Hf2Zr2N3 (C2/m)

The starting structure is a calculated one from the Alexandria database (agm003306212).

Our DFT code relaxed the cell in r2SCAN, with our DFT code's soft PAW datasets, plane waves to 500 eV, Gaussian smearing of 0.1 eV. A copy was also relaxed with PBEsol (our DFT code) and the machine-learned potential PET-MAD-S 1.6.

Computing times, on virtual CPUs of a shared AMD EPYC server
Method | k-points | One run
r2SCAN (our DFT code) | 11×11×6 | 2 min on 1 CPU
r2SCAN (VASP) | 11×11×6 | not given
PBEsol (our DFT code) | 11×11×6 | 76 s on 1 CPU
OFR2 (VASP) | 11×11×6 | not given
r2SCAN+D3(BJ)-ATM (our DFT code) | 11×11×6 | 62 s on 1 CPU
HSE06 (our DFT code) | 10×10×6 | 72 s on 8 CPUs
HSE12s+SOC (our DFT code) | 10×10×6 | 4.3 min on 16 CPUs
PET-MAD-S 1.6 | n/a | under 1 s on 1 CPU
One run is the wall time to compute the 7-atom cell from scratch, at fixed geometry with those k-points, plus any analysis of its bands, orbitals and charges, which differs between methods.

The density of states is a broadened average over interpolated bands, and can be 20% or more from the value at the Fermi level itself.

The crystal is monoclinic (C2/m). Its primitive cell in extended XYZ format, in Å:
7
Lattice="5.392 -1.6236 -0.0049 5.392 1.6236 -0.0049 -1.1542 0 5.4142" pbc="T T T"
N 0 0 0
N 1.838 0 4.05
N 7.792 0 1.354
Zr 3.902 0 0.694
Zr 5.728 0 4.71
Hf 1.004 0 1.97
Hf 8.626 0 3.434

Property | r2SCAN | PBEsol | PET-MAD-S 1.6
Formation energy (eV/atom) | −1.689 | −1.693 | −1.739
Volume per atom (Å³) | 13.54 | 13.27 | 13.59
Bulk modulus (GPa) | n/a | 222 | 192
Density of states at E_F (states/eV per atom) | 0.36 | 0.36 | n/a
Shear modulus (GPa) | n/a | 120 | 122
Debye temperature from elasticity (K) | n/a | 475 | 480
Highest phonon at Γ (cm⁻¹) | n/a | 569 | 556

It has no band gap in r2SCAN, and the states at the Fermi level are mainly Hf d and Zr d. It has none in HSE06 or HSE12s+SOC either.

At 0 K, PBEsol finds no imaginary vibration at the zone centre.